Ba2MgN6Ge6O6 (R-3)

This crystal was modelled from Ba2MgN6C6O6 (R-3) by replacing C by Ge.

Method
HSE06: hybrid DFT (VASP), gave the structure
r2SCAN: meta-GGA DFT (VASP), relaxed for itself
SevenNet-l3i5: machine-learned potential, relaxed for itself

Computing times, on virtual CPUs of a shared Intel Xeon server
Method | k-points | One run
HSE06 (VASP) | 2×2×2 | 9.7 min on 16 CPUs
r2SCAN (VASP) | 4×4×4 | 2.9 min on 8 CPUs
LMBJ (VASP) | 4×4×4 | 7.7 min on 4 CPUs
mBJ (VASP) | 4×4×4 | 9.5 min on 2 CPUs
Hartree-Fock (VASP) | 2×2×2 | 5.6 min on 16 CPUs
HSE06+BSE (VASP) | 4×4×4 | 37 min on 16 CPUs
SevenNet-l3i5 | n/a | 1.4 s on 1 CPU
One run is the wall time to compute the 21-atom cell from scratch, at fixed geometry with those k-points, plus any analysis of its bands, orbitals and charges, which differs between methods. Semilocal runs correct the energies, forces and stresses of HSE06 (VASP) for a coarse k-mesh, and a single run's time leaves them out. The time of a method with +BSE in its name includes its semilocal bands and screening, but not the run whose gap it borrows.

The HSE06 k-mesh is coarse, which can put its gap about 0.1 eV off.

Structure
{"space_group": "R-3 (No. 148, hexagonal axes)", "abc_angstrom": [8.211, 8.211, 16.541], "angles": [90, 90, 120], "sites": [["Ge", "18f", 0.2525, 0.4124, 0.1072], ["N", "18f", 0.0791, 0.4932, 0.1041], ["O", "18f", 0.2043, 0.1936, 0.0799], ["Mg", "3a", 0, 0, 0], ["Ba", "6c", 0, 0, 0.2118]]}

Ba has 3 N at 2.97 and 3 O at 2.73 Å; Mg has 6 O at 2.10 Å; Ge has 3 N at 1.85 to 2.02 and 1 O at 1.70 Å.

Stability
At 0 K, SevenNet-l3i5 finds it unstable against strain.

Properties
Property | HSE06 | r2SCAN | SevenNet-l3i5
Band gap (eV) | 3.95 | 2.91 | n/a
Formation energy (eV/atom) | −1.080 | −1.174 | −1.025
Volume per atom (Å³) | 15.33 | 14.72 | 16.11
Harmonic-mean electron mass (m_e) | n/a | 0.388 | n/a
Harmonic-mean hole mass (m_e) | n/a | 2.05 | n/a

Hartree-Fock typically makes a semiconductor's gap 5.9 eV too wide. Hartree-Fock in the program VASP disagrees on the band gap, giving 11.47 eV. mBJ in the program VASP disagrees on the harmonic-mean hole mass, giving 3.09 m_e. Excitons were added by the Bethe-Salpeter equation (HSE06+BSE, in VASP), on r2SCAN bands moved rigidly to the gap of HSE06. In tests, such excitons' binding energies lay 10 to 90% above those of published calculations. The ions are held still. In a polar crystal their screening weakens the real binding, at times severalfold if it is well under 1 eV. The equation's k-mesh and limited bands can put its refractive index 5% off, or 10% near the absorption edge. HSE06's gap is often 1 to 3 eV too narrow in a wide-gap crystal, and about 1 eV in a thin film, which puts the excitons too low by as much, and an index up to 15% too high. In HSE06+BSE, the lowest direct exciton's binding energy is 0.61 eV, the lowest bright exciton's energy is 3.38 eV and the mean refractive index at 589 nm is 2.04. The binding energy counts from the smallest direct gap, and that exciton is bright.